CaMgTl2Cl6 (R-3)

This crystal was derived from SrMgTl2Cl6 (R-3) by replacing Sr by Ca.

r2SCAN: meta-GGA DFT (our DFT code), gave the structure
HSE06: hybrid DFT (our DFT code), relaxed for itself
PBEsol: plane-wave DFT (our DFT code), relaxed for itself
r2SCAN+rVV10+SOC: meta-GGA DFT (our DFT code), relaxed for itself

Computing times, on virtual CPUs of a shared AMD EPYC server
Method | k-points | One run
r2SCAN (our DFT code) | 4×4×4 | 30 s on 1 CPU
PBEsol (our DFT code) | 4×4×4 | 14 s on 1 CPU
r2SCAN+rVV10+SOC (our DFT code) | 4×4×4 | 27 s on 2 CPUs
DSH (VASP) | 3×3×3 | not given
HSE06 (our DFT code) | 2×2×2 | 27 s on 1 CPU
One run is the wall time to compute the 10-atom cell from scratch, at fixed geometry with those k-points, plus any analysis of its bands, orbitals and charges, which differs between methods. One run of DSH (VASP) leaves out the run for its permittivity. Semilocal runs correct the energies, forces and stresses of HSE06 (our DFT code) for a coarse k-mesh, and a single run's time leaves them out.

The HSE06 k-mesh is coarse, which can put its gap about 0.05 eV off.

Property | Method and value
Band gap (eV) | r2SCAN gives 4.80, HSE06 gives 5.40, PBEsol gives 4.21, r2SCAN+rVV10+SOC gives 4.37
Formation energy (eV/atom) | r2SCAN gives −1.959, HSE06 gives −1.812, PBEsol gives −1.715, r2SCAN+rVV10+SOC gives −1.967
Volume per atom (Å³) | r2SCAN gives 27.02, HSE06 gives 27.59, PBEsol gives 26.31, r2SCAN+rVV10+SOC gives 26.34
Mean static permittivity | PBEsol gives 16.6
Harmonic-mean electron mass (m_e) | r2SCAN gives 0.604, HSE06 gives 0.579, r2SCAN+rVV10+SOC gives 0.816
Harmonic-mean hole mass (m_e) | r2SCAN gives 2.02, HSE06 gives 1.86, PBEsol gives 1.90, r2SCAN+rVV10+SOC gives 1.81

In r2SCAN the gap is indirect; the valence edge is mainly Cl p and Tl s; the conduction edge is mainly Tl p.

At 0 K, r2SCAN finds no imaginary vibration at the zone centre, though PBEsol finds almost no stiffness against one strain.

Trigonal, R-3 (No. 148, hexagonal axes), with a = 7.322 Å, c = 17.462 Å
Mg 3b (0, 0, 1/2)
Cl 18f (0.2345, 0.3503, 0.0848)
Ca 3a (0, 0, 0)
Tl 6c (0, 0, 0.2575)

Ca has 6 Cl at 2.71 Å; Mg has 6 Cl at 2.50 Å.